Relaxed structures: La6CoTe2

One point defect at a time was put into La6CoTe2: Co-on-Te antisite; La vacancy (14-fold site). The perfect cell has 27 atoms. Its lattice was held, and the atoms relaxed.

La6CoTe2 (P31m), relaxed in PBEsol:
{"group": "P31m", "cell": {"a": 8.68, "c": 3.936}, "sites": [["Co", "1a", 0, 0, 0.0001], ["La", "3c", 0, 0.2351, 0.5], ["La", "3c", 0, 0.5839, 0.0001], ["Te", "2b", "1/3", "2/3", 0.4997]]}

A neutral Co-on-Te antisite in La6CoTe2 (P31m), 27-atom cell, relaxed in PBEsol:
{"group": "R3", "cell": {"a": 15.035, "c": 11.808}, "sites": [["Co", "3a", 0, 0, 0.5056], ["Co", "9b", 0.0071, 0.3392, 0.6674], ["La", "9b", 0.0736, 0.4856, 0.1574], ["La", "9b", 0.0761, 0.4903, 0.508], ["La", "9b", 0.0775, 0.4904, 0.8321], ["La", "9b", 0.1777, 0.1284, 0.6535], ["La", "9b", 0.1852, 0.1321, 0.3424], ["La", "9b", 0.1949, 0.7247, 0.6686], ["Te", "3a", 0, 0, 0.1669], ["Te", "3a", 0, 0, 0.8391], ["Te", "9b", 0.0012, 0.6674, 0.5002]]}

A neutral La vacancy (14-fold site) in La6CoTe2 (P31m), 27-atom cell, relaxed in PBEsol:
26
Lattice="-8.6804 0 -3.936 4.3402 7.5174 -3.936 4.3402 -7.5174 -3.936" pbc="T T T"
La -0.981 -1.614 -9.83
La 1.888 0.042 -9.83
La -2.633 -4.465 -7.866
La 5.183 0.048 -7.866
La -3.521 0.065 -7.869
La 1.705 3.082 -7.869
La -2.533 4.387 -7.898
La 1.776 -3.077 -7.848
Co 0.139 -0.241 -7.672
Te -0.059 -5.023 -5.892
Te -4.324 -2.454 -5.917
Te 4.38 -2.46 -5.892
La -1.016 -1.792 -5.887
La 2.06 -0.016 -5.887
Te 4.287 2.518 -5.917
Te -4.393 2.58 -5.896
Te -0.038 5.094 -5.896
La -1.041 1.803 -5.735
Co -0.067 0.116 -3.95
La 1.907 -3.303 -3.919
La -3.635 0.042 -3.948
La 1.781 3.168 -3.948
La -1.03 1.785 -2.156
La -1.012 -1.785 -1.992
La 2.052 -0.016 -1.992
Co 0.145 -0.251 -0.194

A neutral La vacancy (14-fold site) in La6CoTe2 (P31m), 27-atom cell, relaxed in r2SCAN:
26
Lattice="-8.8324 0 -4.0382 4.4162 7.649 -4.0382 4.4162 -7.649 -4.0382" pbc="T T T"
La -1.017 -1.536 -10.067
La 1.839 0.113 -10.067
Co -4.125 7.144 -8.255
La -2.646 -4.497 -8.073
La 5.218 0.043 -8.073
La -3.584 0.052 -8.073
La 1.747 3.129 -8.073
La -2.637 4.568 -8.119
La 1.784 -3.091 -8.045
Co 0.233 -0.404 -7.862
Te -4.397 -2.499 -6.065
Te -4.469 2.641 -6.063
Te 4.362 2.559 -6.065
Te -0.053 5.191 -6.063
Te -0.059 -5.116 -6.049
Te 4.46 -2.507 -6.049
La -1.032 -1.816 -5.996
La 2.089 -0.014 -5.996
La -1.038 1.798 -5.824
La -3.715 0.052 -4.062
La 1.812 3.244 -4.062
La 1.99 -3.447 -4.01
Co -0.129 0.224 -4.046
La -1.044 1.808 -2.174
La -1.034 -1.79 -2.149
La 2.067 0 -2.149
